Relaxed structures: GdScSi

Films of GdScSi with (100) faces were cut to different thicknesses. Each has the bulk's composition, and bare surfaces. The in-plane lattice was held at the bulk's, and all atoms relaxed.

The (100) surface of GdScSi (I4/mmm), 4.2 Å film, spin-polarized, relaxed in PBEsol:
12
Lattice="15.4501 0 0 0 4.1663 0 0 0 15.0832" pbc="T T F"
Sc 7.725 0 6.051
Gd 4.77 2.083 6.387
Gd 10.68 2.083 6.387
Sc 0 0 6.745
Si 1.861 2.083 7.139
Si 13.59 2.083 7.139
Si 5.865 0 7.945
Si 9.586 0 7.945
Sc 7.725 2.083 8.338
Gd 2.955 0 8.696
Gd 12.496 0 8.696
Sc 0 2.083 9.032

The (100) surface of GdScSi (I4/mmm), 8.3 Å film, spin-polarized, relaxed in PBEsol:
24
Lattice="15.4501 0 0 0 4.1663 0 0 0 19.2497" pbc="T T F"
Sc 7.725 0 6.232
Sc 0 0 6.444
Gd 4.804 2.083 6.505
Gd 10.646 2.083 6.505
Si 1.88 2.083 6.844
Si 13.57 2.083 6.844
Si 5.796 0 8.306
Si 9.654 0 8.306
Sc 7.725 2.083 8.316
Gd 2.711 0 8.746
Gd 12.739 0 8.746
Sc 0 2.083 8.756
Sc 7.725 0 10.494
Gd 5.014 2.083 10.504
Gd 10.436 2.083 10.504
Sc 0 0 10.934
Si 1.929 2.083 10.943
Si 13.521 2.083 10.943
Si 5.845 0 12.406
Si 9.605 0 12.406
Gd 2.921 0 12.745
Gd 12.529 0 12.745
Sc 7.725 2.083 12.805
Sc 0 2.083 13.017
